Relaxed structures: Mg2In9Sn

One point defect at a time was put into Mg2In9Sn: In vacancy (site 2 of 4); In vacancy (site 4 of 4). The perfect cell has 24 atoms. Its lattice was held, and the atoms relaxed.

Mg2In9Sn (P4/mmm), relaxed in r2SCAN:
{"group": "P4/mmm", "cell": {"a": 4.537, "c": 14.61}, "sites": [["In", "1c", 0.5, 0.5, 0], ["In", "2e", 0, 0.5, 0.5], ["In", "2h", 0.5, 0.5, 0.3405], ["In", "4i", 0, 0.5, 0.1773], ["Mg", "2g", 0, 0, 0.3409], ["Sn", "1a", 0, 0, 0]]}

Mg2In9Sn (P4/mmm), relaxed in PBEsol:
{"group": "P4/mmm", "cell": {"a": 4.519, "c": 14.427}, "sites": [["In", "1c", 0.5, 0.5, 0], ["In", "2e", 0, 0.5, 0.5], ["In", "2h", 0.5, 0.5, 0.3394], ["In", "4i", 0, 0.5, 0.1756], ["Mg", "2g", 0, 0, 0.34], ["Sn", "1a", 0, 0, 0]]}

Mg2In9Sn (P4/mmm), relaxed in r2SCAN+D3(BJ)-ATM:
{"group": "P4/mmm", "cell": {"a": 4.51, "c": 14.523}, "sites": [["In", "1c", 0.5, 0.5, 0], ["In", "2e", 0, 0.5, 0.5], ["In", "2h", 0.5, 0.5, 0.3402], ["In", "4i", 0, 0.5, 0.1772], ["Mg", "2g", 0, 0, 0.3407], ["Sn", "1a", 0, 0, 0]]}

A neutral In vacancy (site 2 of 4) in Mg2In9Sn (P4/mmm), 24-atom cell, relaxed in r2SCAN:
{"group": "Fmmm", "cell": {"a": 9.074, "b": 9.074, "c": 29.219}, "sites": [["In", "4b", 0, 0, 0.5], ["In", "8c", 0, 0.25, 0.25], ["In", "8e", 0.25, 0.25, 0], ["In", "8i", 0, 0, 0.1613], ["In", "8i", 0, 0, 0.3455], ["In", "16j", 0.25, 0.25, 0.1602], ["In", "16m", 0, 0.2373, 0.0756], ["Mg", "16n", 0.2497, 0, 0.0769], ["Sn", "8d", 0.25, 0, 0.25]]}

A neutral In vacancy (site 2 of 4) in Mg2In9Sn (P4/mmm), 24-atom cell, relaxed in PBEsol:
{"group": "Fmmm", "cell": {"a": 9.039, "b": 9.039, "c": 28.853}, "sites": [["In", "4b", 0, 0, 0.5], ["In", "8c", 0, 0.25, 0.25], ["In", "8e", 0.25, 0.25, 0], ["In", "8i", 0, 0, 0.1623], ["In", "8i", 0, 0, 0.3432], ["In", "16j", 0.25, 0.25, 0.161], ["In", "16m", 0, 0.2386, 0.0765], ["Mg", "16n", 0.2491, 0, 0.0775], ["Sn", "8d", 0.25, 0, 0.25]]}

A neutral In vacancy (site 4 of 4) in Mg2In9Sn (P4/mmm), 24-atom cell, relaxed in r2SCAN:
23
Lattice="-4.537 4.537 0 -4.537 -4.537 0 4.537 0 14.6097" pbc="T T T"
Sn -4.537 -0.006 0.278
Sn 0 0.006 0.278
In -6.806 0 2.589
In -2.269 0 2.589
In -4.537 2.269 2.611
In -2.405 -2.269 4.802
In -2.132 2.269 4.802
Mg -4.537 0.021 4.929
Mg 0 -0.021 4.929
In -6.805 0 7.243
In -2.268 0 7.243
In -4.537 2.269 7.163
In 0 2.269 7.306
In -2.268 -2.269 9.611
Mg -4.537 0.014 9.636
Mg 0 -0.014 9.636
In -2.269 2.269 9.611
In 0 -2.269 12.033
In -2.269 0 12.066
In 2.269 0 12.066
In 0 2.269 12.152
In -2.201 -2.269 14.601
In 2.201 -2.269 14.601

A neutral In vacancy (site 4 of 4) in Mg2In9Sn (P4/mmm), 24-atom cell, relaxed in PBEsol:
23
Lattice="-4.5193 4.5193 0 -4.5193 -4.5193 0 4.5193 0 14.4266" pbc="T T T"
In -6.743 -2.26 0.083
In -2.295 -2.26 0.083
Sn -4.519 -0.034 0.126
Sn 0 0.034 0.126
In -6.779 0 2.516
In -2.26 0 2.516
In -4.519 2.26 2.538
In -2.384 -2.26 4.751
Mg -4.519 0.012 4.82
Mg 0 -0.012 4.82
In -2.136 2.26 4.751
In -4.519 2.26 7.071
In -6.779 0 7.157
In -2.26 0 7.157
In 0 2.26 7.217
In -2.257 -2.26 9.533
Mg -4.519 0.014 9.531
Mg 0 -0.014 9.531
In -2.263 2.26 9.533
In 0 -2.26 11.945
In -2.26 0 11.971
In 2.26 0 11.971
In 0 2.26 12.013

A neutral In vacancy (site 4 of 4) in Mg2In9Sn (P4/mmm), 24-atom cell, relaxed in r2SCAN+D3(BJ)-ATM:
23
Lattice="-4.5096 4.5096 0 -4.5096 -4.5096 0 4.5096 0 14.5234" pbc="T T T"
Sn -4.51 -0.041 0.263
Sn 0 0.041 0.263
In -6.764 0 2.567
In -2.255 0 2.567
In -4.51 2.255 2.591
In -2.398 -2.255 4.77
In -2.111 2.255 4.77
Mg -4.51 0.023 4.888
Mg 0 -0.023 4.888
In -4.51 2.255 7.121
In -6.764 0 7.201
In -2.255 0 7.201
In 0 2.255 7.266
In -2.249 -2.255 9.564
Mg -4.51 0.01 9.588
Mg 0 -0.01 9.588
In -2.261 2.255 9.564
In 0 -2.255 11.974
In -2.255 0 12.005
In 2.255 0 12.005
In 0 2.255 12.073
In -2.222 -2.255 14.52
In 2.222 -2.255 14.52
